Relaxed structures: CrRu2Ir6

Biaxial strain was applied to CrRu2Ir6 in the (001) plane. Positive strain is tensile. Indices refer to the conventional cell of the ordered crystal (C2/m). The atoms and the rest of the lattice relaxed, so that the only stress is the imposed one.

CrRu2Ir6 (C2/m), -0.8% biaxial strain in the (001) plane, relaxed in r2SCAN:
{"group": "C2/m", "cell": {"a": 13.941, "b": 2.685, "c": 6.745, "beta": 103.65}, "sites": [["Cr", "2a", 0, 0, 0], ["Ir", "4i", 0.072, 0, 0.6677], ["Ir", "4i", 0.1589, 0.5, 0.9994], ["Ir", "4i", 0.2426, 0.5, 0.6686], ["Ru", "4i", 0.0908, 0.5, 0.3277]]}

CrRu2Ir6 (C2/m), -0.8% biaxial strain in the (001) plane, relaxed in PBEsol:
{"group": "C2/m", "cell": {"a": 13.88, "b": 2.675, "c": 6.718, "beta": 103.57}, "sites": [["Cr", "2a", 0, 0, 0], ["Ir", "4i", 0.072, 0, 0.6676], ["Ir", "4i", 0.1594, 0.5, 0.9997], ["Ir", "4i", 0.2424, 0.5, 0.6684], ["Ru", "4i", 0.0909, 0.5, 0.3282]]}

CrRu2Ir6 (C2/m), +0.8% biaxial strain in the (001) plane, relaxed in r2SCAN:
{"group": "C2/m", "cell": {"a": 14.166, "b": 2.729, "c": 6.691, "beta": 103.95}, "sites": [["Cr", "2a", 0, 0, 0], ["Ir", "4i", 0.0718, 0, 0.6675], ["Ir", "4i", 0.1579, 0.5, 0.9994], ["Ir", "4i", 0.2427, 0.5, 0.6688], ["Ru", "4i", 0.0908, 0.5, 0.329]]}

CrRu2Ir6 (C2/m), +0.8% biaxial strain in the (001) plane, relaxed in PBEsol:
{"group": "C2/m", "cell": {"a": 14.104, "b": 2.718, "c": 6.664, "beta": 103.87}, "sites": [["Cr", "2a", 0, 0, 0], ["Ir", "4i", 0.0718, 0, 0.6674], ["Ir", "4i", 0.1585, 0.5, 0.9996], ["Ir", "4i", 0.2425, 0.5, 0.6686], ["Ru", "4i", 0.0909, 0.5, 0.3293]]}

CrRu2Ir6 (C2/m), +1.6% biaxial strain in the (001) plane, relaxed in r2SCAN:
{"group": "C2/m", "cell": {"a": 14.278, "b": 2.75, "c": 6.663, "beta": 104.11}, "sites": [["Cr", "2a", 0, 0, 0], ["Ir", "4i", 0.0716, 0, 0.6673], ["Ir", "4i", 0.1573, 0.5, 0.9994], ["Ir", "4i", 0.2428, 0.5, 0.669], ["Ru", "4i", 0.0907, 0.5, 0.3297]]}

CrRu2Ir6 (C2/m), +1.6% biaxial strain in the (001) plane, relaxed in PBEsol:
{"group": "C2/m", "cell": {"a": 14.216, "b": 2.74, "c": 6.638, "beta": 104.02}, "sites": [["Cr", "2a", 0, 0, 0], ["Ir", "4i", 0.0717, 0, 0.6672], ["Ir", "4i", 0.158, 0.5, 0.9996], ["Ir", "4i", 0.2425, 0.5, 0.6687], ["Ru", "4i", 0.0908, 0.5, 0.3299]]}

CrRu2Ir6 (C2/m), +1.6% biaxial strain in the (001) plane, other dimensions held, relaxed in r2SCAN:
{"group": "C2/m", "cell": {"a": 14.278, "b": 2.75, "c": 6.723, "beta": 104.01}, "sites": [["Cr", "2a", 0, 0, 0], ["Ir", "4i", 0.0717, 0, 0.6676], ["Ir", "4i", 0.1572, 0.5, 0.9994], ["Ir", "4i", 0.243, 0.5, 0.6691], ["Ru", "4i", 0.0909, 0.5, 0.3295]]}

CrRu2Ir6 (C2/m), +1.6% biaxial strain in the (001) plane, other dimensions held, relaxed in PBEsol:
{"group": "C2/m", "cell": {"a": 14.216, "b": 2.74, "c": 6.697, "beta": 103.93}, "sites": [["Cr", "2a", 0, 0, 0], ["Ir", "4i", 0.0717, 0, 0.6675], ["Ir", "4i", 0.158, 0.5, 0.9996], ["Ir", "4i", 0.2427, 0.5, 0.6688], ["Ru", "4i", 0.091, 0.5, 0.3299]]}
